Relaxed structures: Pb2ZnN2

Hydrostatic pressure was applied to Pb2ZnN2. The atoms and the lattice relaxed at each pressure.

Pb2ZnN2 (I4/mmm), unstable to distortion according to a learned potential, relaxed in PBEsol (ABINIT) (doubtful):
{"group": "I4/mmm", "cell": {"a": 3.886, "c": 11.884}, "sites": [["N", "4e", 0, 0, 0.3462], ["Pb", "4e", 0, 0, 0.1533], ["Zn", "2b", 0, 0, 0.5]]}

Pb2ZnN2 (I4/mmm), at 2.5 GPa, relaxed in PBEsol (ABINIT) (doubtful):
{"group": "I4/mmm", "cell": {"a": 3.815, "c": 11.828}, "sites": [["N", "4e", 0, 0, 0.3451], ["Pb", "4e", 0, 0, 0.1511], ["Zn", "2b", 0, 0, 0.5]]}

Pb2ZnN2 (I4/mmm), at 5 GPa, relaxed in PBEsol (ABINIT) (doubtful):
{"group": "I4/mmm", "cell": {"a": 3.756, "c": 11.794}, "sites": [["N", "4e", 0, 0, 0.3442], ["Pb", "4e", 0, 0, 0.1495], ["Zn", "2b", 0, 0, 0.5]]}

Pb2ZnN2 (I4/mmm), at 10 GPa, relaxed in PBEsol (ABINIT) (doubtful):
{"group": "I4/mmm", "cell": {"a": 3.661, "c": 11.733}, "sites": [["N", "4e", 0, 0, 0.3425], ["Pb", "4e", 0, 0, 0.1471], ["Zn", "2b", 0, 0, 0.5]]}
